Relaxed structures: AgInBi

A uniaxial stress strained AgInBi along [010]. Positive strain is tensile. Indices refer to the conventional cell of the ordered crystal (Imm2). The atoms and the rest of the lattice relaxed, so that the only stress is the imposed one.

AgInBi (Imm2), relaxed in r2SCAN (VASP):
{"group": "Imm2", "cell": {"a": 3.202, "b": 4.366, "c": 10.774}, "sites": [["Ag", "2a", 0, 0, 0.3439], ["Bi", "2a", 0, 0, 0.6763], ["In", "2a", 0, 0, 0.9798]]}

AgInBi (Imm2), relaxed in PBE+D3(BJ) (VASP):
{"group": "Imm2", "cell": {"a": 3.229, "b": 4.28, "c": 10.579}, "sites": [["Ag", "2a", 0, 0, 0.3427], ["Bi", "2a", 0, 0, 0.6749], ["In", "2a", 0, 0, 0.9824]]}

AgInBi (Imm2), relaxed in WC (SIESTA):
{"group": "Imm2", "cell": {"a": 3.225, "b": 4.281, "c": 10.59}, "sites": [["Ag", "2a", 0, 0, 0.3438], ["Bi", "2a", 0, 0, 0.6751], ["In", "2a", 0, 0, 0.9811]]}

AgInBi (Imm2), -2% uniaxial strain along [010], relaxed in r2SCAN (VASP):
{"group": "Imm2", "cell": {"a": 3.217, "b": 4.279, "c": 10.892}, "sites": [["Ag", "2a", 0, 0, 0.3438], ["Bi", "2a", 0, 0, 0.6767], ["In", "2a", 0, 0, 0.9795]]}

AgInBi (Imm2), -2% uniaxial strain along [010], relaxed in PBEsol (GPAW):
{"group": "Imm2", "cell": {"a": 3.201, "b": 4.139, "c": 10.843}, "sites": [["Ag", "2a", 0, 0, 0.3435], ["Bi", "2a", 0, 0, 0.6773], ["In", "2a", 0, 0, 0.9792]]}

AgInBi (Imm2), -2% uniaxial strain along [010], relaxed in PBE+D3(BJ) (VASP):
{"group": "Imm2", "cell": {"a": 3.241, "b": 4.196, "c": 10.704}, "sites": [["Ag", "2a", 0, 0, 0.3428], ["Bi", "2a", 0, 0, 0.6754], ["In", "2a", 0, 0, 0.9819]]}

AgInBi (Imm2), -2% uniaxial strain along [010], relaxed in WC (SIESTA):
{"group": "Imm2", "cell": {"a": 3.236, "b": 4.202, "c": 10.715}, "sites": [["Ag", "2a", 0, 0, 0.3438], ["Bi", "2a", 0, 0, 0.6757], ["In", "2a", 0, 0, 0.9805]]}

AgInBi (Imm2), -1% uniaxial strain along [010], relaxed in r2SCAN (VASP):
{"group": "Imm2", "cell": {"a": 3.212, "b": 4.322, "c": 10.826}, "sites": [["Ag", "2a", 0, 0, 0.3438], ["Bi", "2a", 0, 0, 0.6765], ["In", "2a", 0, 0, 0.9797]]}

AgInBi (Imm2), -1% uniaxial strain along [010], relaxed in PBEsol (GPAW):
{"group": "Imm2", "cell": {"a": 3.203, "b": 4.181, "c": 10.73}, "sites": [["Ag", "2a", 0, 0, 0.3438], ["Bi", "2a", 0, 0, 0.6766], ["In", "2a", 0, 0, 0.9796]]}

AgInBi (Imm2), -1% uniaxial strain along [010], relaxed in PBE+D3(BJ) (VASP):
{"group": "Imm2", "cell": {"a": 3.235, "b": 4.239, "c": 10.637}, "sites": [["Ag", "2a", 0, 0, 0.3428], ["Bi", "2a", 0, 0, 0.6751], ["In", "2a", 0, 0, 0.9821]]}

AgInBi (Imm2), -1% uniaxial strain along [010], relaxed in WC (SIESTA):
{"group": "Imm2", "cell": {"a": 3.23, "b": 4.245, "c": 10.641}, "sites": [["Ag", "2a", 0, 0, 0.3438], ["Bi", "2a", 0, 0, 0.6753], ["In", "2a", 0, 0, 0.9808]]}

AgInBi (Imm2), +1% uniaxial strain along [010], relaxed in r2SCAN (VASP):
{"group": "Imm2", "cell": {"a": 3.192, "b": 4.41, "c": 10.723}, "sites": [["Ag", "2a", 0, 0, 0.3439], ["Bi", "2a", 0, 0, 0.6762], ["In", "2a", 0, 0, 0.9799]]}

AgInBi (Imm2), +1% uniaxial strain along [010], relaxed in PBEsol (GPAW):
{"group": "Imm2", "cell": {"a": 3.192, "b": 4.266, "c": 10.593}, "sites": [["Ag", "2a", 0, 0, 0.3441], ["Bi", "2a", 0, 0, 0.6759], ["In", "2a", 0, 0, 0.98]]}

AgInBi (Imm2), +1% uniaxial strain along [010], relaxed in PBE+D3(BJ) (VASP):
{"group": "Imm2", "cell": {"a": 3.22, "b": 4.324, "c": 10.522}, "sites": [["Ag", "2a", 0, 0, 0.3425], ["Bi", "2a", 0, 0, 0.6748], ["In", "2a", 0, 0, 0.9827]]}

AgInBi (Imm2), +1% uniaxial strain along [010], relaxed in WC (SIESTA):
{"group": "Imm2", "cell": {"a": 3.215, "b": 4.331, "c": 10.525}, "sites": [["Ag", "2a", 0, 0, 0.3435], ["Bi", "2a", 0, 0, 0.6749], ["In", "2a", 0, 0, 0.9816]]}

AgInBi (Imm2), +2% uniaxial strain along [010], relaxed in r2SCAN (VASP):
{"group": "Imm2", "cell": {"a": 3.185, "b": 4.453, "c": 10.67}, "sites": [["Ag", "2a", 0, 0, 0.344], ["Bi", "2a", 0, 0, 0.6761], ["In", "2a", 0, 0, 0.9799]]}

AgInBi (Imm2), +2% uniaxial strain along [010], relaxed in PBEsol (GPAW):
{"group": "Imm2", "cell": {"a": 3.181, "b": 4.308, "c": 10.543}, "sites": [["Ag", "2a", 0, 0, 0.3441], ["Bi", "2a", 0, 0, 0.6757], ["In", "2a", 0, 0, 0.9802]]}

AgInBi (Imm2), +2% uniaxial strain along [010], relaxed in PBE+D3(BJ) (VASP):
{"group": "Imm2", "cell": {"a": 3.211, "b": 4.367, "c": 10.469}, "sites": [["Ag", "2a", 0, 0, 0.3424], ["Bi", "2a", 0, 0, 0.6746], ["In", "2a", 0, 0, 0.983]]}

AgInBi (Imm2), +2% uniaxial strain along [010], relaxed in WC (SIESTA):
{"group": "Imm2", "cell": {"a": 3.206, "b": 4.374, "c": 10.47}, "sites": [["Ag", "2a", 0, 0, 0.3436], ["Bi", "2a", 0, 0, 0.6747], ["In", "2a", 0, 0, 0.9818]]}

AgInBi (Imm2), +2% uniaxial strain along [010], other dimensions held, relaxed in r2SCAN (VASP):
{"group": "Imm2", "cell": {"a": 3.202, "b": 4.453, "c": 10.775}, "sites": [["Ag", "2a", 0, 0, 0.3434], ["Bi", "2a", 0, 0, 0.6769], ["In", "2a", 0, 0, 0.9797]]}

AgInBi (Imm2), +2% uniaxial strain along [010], other dimensions held, relaxed in PBEsol (GPAW):
{"group": "Imm2", "cell": {"a": 3.199, "b": 4.308, "c": 10.654}, "sites": [["Ag", "2a", 0, 0, 0.3437], ["Bi", "2a", 0, 0, 0.6764], ["In", "2a", 0, 0, 0.9799]]}

AgInBi (Imm2), +2% uniaxial strain along [010], other dimensions held, relaxed in PBE+D3(BJ) (VASP):
{"group": "Imm2", "cell": {"a": 3.228, "b": 4.367, "c": 10.577}, "sites": [["Ag", "2a", 0, 0, 0.3421], ["Bi", "2a", 0, 0, 0.6751], ["In", "2a", 0, 0, 0.9827]]}

AgInBi (Imm2), +2% uniaxial strain along [010], other dimensions held, relaxed in WC (SIESTA):
{"group": "Imm2", "cell": {"a": 3.223, "b": 4.374, "c": 10.575}, "sites": [["Ag", "2a", 0, 0, 0.3434], ["Bi", "2a", 0, 0, 0.6752], ["In", "2a", 0, 0, 0.9814]]}
